Trigonal Ti3Mo3PtAl from first principles

The starting structure is that of Mo3Pt (Pm-3n), with 1/2 of the Pt replaced by Al and 1/2 of the Mo replaced by Ti in one ordered arrangement.

r2SCAN: meta-GGA DFT (our DFT code), gave the structure
HSE06: hybrid DFT (our DFT code), relaxed for itself

Computing times, on virtual CPUs of a shared Intel Xeon server
Method | k-points | One run
r2SCAN (our DFT code) | 7×7×7 | 1.8 min on 1 CPU
r2SCAN+D3(BJ) (our DFT code) | 7×7×7 | 89 s on 1 CPU
TM (VASP) | 7×7×7 | not given
HSE06 (our DFT code) | 6×6×6 | 2.1 min on 4 CPUs
One run is the wall time to compute the 8-atom cell from scratch, at fixed geometry with those k-points, plus any analysis of its bands, orbitals and charges, which differs between methods.

The resistivity is only the part that phonons cause in a perfect, ordered crystal, by the Boltzmann equation with harmonic phonons and no thermal expansion. In tests, half of 74 compounds measured 1.1 to 2 times r2SCAN's value, or 1.2 to 2.1 times PBEsol's, in part from their defects. A quarter measured more, carbides often several times as much, and a few about a third less than was computed. Spin-orbit coupling is left out, and can matter with Pt: in tests with Ta, W, Re, Ir and Pt, leaving it out put the resistivity 4 to 36% low. With a mean free path under about 3 nm a real metal's resistivity begins to saturate. That is left out, and may be why PBEsol puts titanium's and vanadium's about 25% high. Vanadium's is 60% high in r2SCAN, which makes its coupling too strong. The mean over directions is the inverse of the mean conductivity, and is near a polycrystal's value. HSE06 tends to make a metal's bands too wide and its moments too large, so a GGA is often nearer to measurement.

The crystal is trigonal (R3). Its primitive cell in extended XYZ format, in Å:
8
Lattice="3.5299 2.038 2.8855 -3.5299 2.038 2.8855 0 -4.076 2.8855" pbc="T T T"
Al 0 0 4.329
Ti -0.921 -2.519 5.028
Ti 2.642 0.462 5.028
Ti -1.721 2.057 5.028
Mo 0.855 -1.505 6.487
Mo 0.876 1.493 6.487
Mo -1.731 0.013 6.487
Pt 0 0 0.082

Method | Formation energy (eV/atom) | Volume per atom (Å³) | Resistivity from phonons at 300 K (mean over directions), in μΩ cm
r2SCAN | −0.426 | 15.57 | 133
HSE06 | −0.414 | 15.40 | n/a

It has no band gap in r2SCAN, and the states at the Fermi level are mainly Mo d and Ti d. It has none in HSE06 either. The force field EAM disagrees on the volume per atom, giving 16.83 Å³.

At 0 K, r2SCAN finds no imaginary vibration in a supercell of 64 atoms.